Relaxed structures: MoCo2B4

In MoCo2B4, every Mo atom was replaced by Nb, Ta or W. Each began in the structure of MoCo2B4, and the atoms and the lattice relaxed within its symmetry.

MoCo2B4 (Immm), relaxed in BEEF-vdW (VASP):
{"group": "Immm", "cell": {"a": 3.022, "b": 3.071, "c": 12.465}, "sites": [["B", "4i", 0, 0, 0.4255], ["B", "4j", 0, 0.5, 0.1511], ["Co", "4j", 0, 0.5, 0.3143], ["Mo", "2a", 0, 0, 0]]}

MoCo2B4 (Immm), relaxed in optB88-vdW (VASP):
{"group": "Immm", "cell": {"a": 3.025, "b": 3.084, "c": 12.426}, "sites": [["B", "4i", 0, 0, 0.4249], ["B", "4j", 0, 0.5, 0.1515], ["Co", "4j", 0, 0.5, 0.3142], ["Mo", "2a", 0, 0, 0]]}

MoCo2B4 (Immm), relaxed in r2SCAN+rVV10 (our DFT code):
{"group": "Immm", "cell": {"a": 3.008, "b": 3.039, "c": 12.351}, "sites": [["B", "4i", 0, 0, 0.425], ["B", "4j", 0, 0.5, 0.1525], ["Co", "4j", 0, 0.5, 0.3144], ["Mo", "2a", 0, 0, 0]]}

MoCo2B4 (Immm), relaxed in HSE06 (our DFT code):
{"group": "Immm", "cell": {"a": 3.001, "b": 3.017, "c": 12.323}, "sites": [["B", "4i", 0, 0, 0.4251], ["B", "4j", 0, 0.5, 0.1528], ["Co", "4j", 0, 0.5, 0.3139], ["Mo", "2a", 0, 0, 0]]}

NbCo2B4 (Immm), relaxed in BEEF-vdW (VASP):
{"group": "Immm", "cell": {"a": 3.039, "b": 3.143, "c": 12.484}, "sites": [["B", "4i", 0, 0, 0.4246], ["B", "4j", 0, 0.5, 0.1511], ["Co", "4j", 0, 0.5, 0.3134], ["Nb", "2a", 0, 0, 0]]}

NbCo2B4 (Immm), relaxed in optB88-vdW (VASP):
{"group": "Immm", "cell": {"a": 3.041, "b": 3.155, "c": 12.448}, "sites": [["B", "4i", 0, 0, 0.4239], ["B", "4j", 0, 0.5, 0.1515], ["Co", "4j", 0, 0.5, 0.3132], ["Nb", "2a", 0, 0, 0]]}

NbCo2B4 (Immm), relaxed in r2SCAN+rVV10 (our DFT code):
{"group": "Immm", "cell": {"a": 3.028, "b": 3.114, "c": 12.382}, "sites": [["B", "4i", 0, 0, 0.4239], ["B", "4j", 0, 0.5, 0.1526], ["Co", "4j", 0, 0.5, 0.3132], ["Nb", "2a", 0, 0, 0]]}

TaCo2B4 (Immm), relaxed in BEEF-vdW (VASP):
{"group": "Immm", "cell": {"a": 3.037, "b": 3.148, "c": 12.473}, "sites": [["B", "4i", 0, 0, 0.4249], ["B", "4j", 0, 0.5, 0.1509], ["Co", "4j", 0, 0.5, 0.3134], ["Ta", "2a", 0, 0, 0]]}

TaCo2B4 (Immm), relaxed in optB88-vdW (VASP):
{"group": "Immm", "cell": {"a": 3.039, "b": 3.159, "c": 12.435}, "sites": [["B", "4i", 0, 0, 0.4243], ["B", "4j", 0, 0.5, 0.1513], ["Co", "4j", 0, 0.5, 0.3132], ["Ta", "2a", 0, 0, 0]]}

WCo2B4 (Immm), relaxed in PBEsol (our DFT code):
{"group": "Immm", "cell": {"a": 3.006, "b": 3.046, "c": 12.341}, "sites": [["B", "4i", 0, 0, 0.4253], ["B", "4j", 0, 0.5, 0.1522], ["Co", "4j", 0, 0.5, 0.3147], ["W", "2a", 0, 0, 0]]}

WCo2B4 (Immm), relaxed in BEEF-vdW (VASP):
{"group": "Immm", "cell": {"a": 3.022, "b": 3.085, "c": 12.46}, "sites": [["B", "4i", 0, 0, 0.4255], ["B", "4j", 0, 0.5, 0.151], ["Co", "4j", 0, 0.5, 0.3144], ["W", "2a", 0, 0, 0]]}

WCo2B4 (Immm), relaxed in optB88-vdW (VASP):
{"group": "Immm", "cell": {"a": 3.024, "b": 3.098, "c": 12.423}, "sites": [["B", "4i", 0, 0, 0.4249], ["B", "4j", 0, 0.5, 0.1514], ["Co", "4j", 0, 0.5, 0.3142], ["W", "2a", 0, 0, 0]]}

WCo2B4 (Immm), relaxed in r2SCAN+rVV10 (our DFT code):
{"group": "Immm", "cell": {"a": 3.007, "b": 3.05, "c": 12.341}, "sites": [["B", "4i", 0, 0, 0.4251], ["B", "4j", 0, 0.5, 0.1523], ["Co", "4j", 0, 0.5, 0.3145], ["W", "2a", 0, 0, 0]]}

WCo2B4 (Immm), relaxed in HSE06 (our DFT code):
{"group": "Immm", "cell": {"a": 3.0, "b": 3.035, "c": 12.323}, "sites": [["B", "4i", 0, 0, 0.425], ["B", "4j", 0, 0.5, 0.1528], ["Co", "4j", 0, 0.5, 0.3139], ["W", "2a", 0, 0, 0]]}

WCo2B4 (Immm), relaxed in LDA (SIESTA):
{"group": "Immm", "cell": {"a": 2.993, "b": 3.023, "c": 12.284}, "sites": [["B", "4i", 0, 0, 0.4257], ["B", "4j", 0, 0.5, 0.1524], ["Co", "4j", 0, 0.5, 0.3148], ["W", "2a", 0, 0, 0]]}
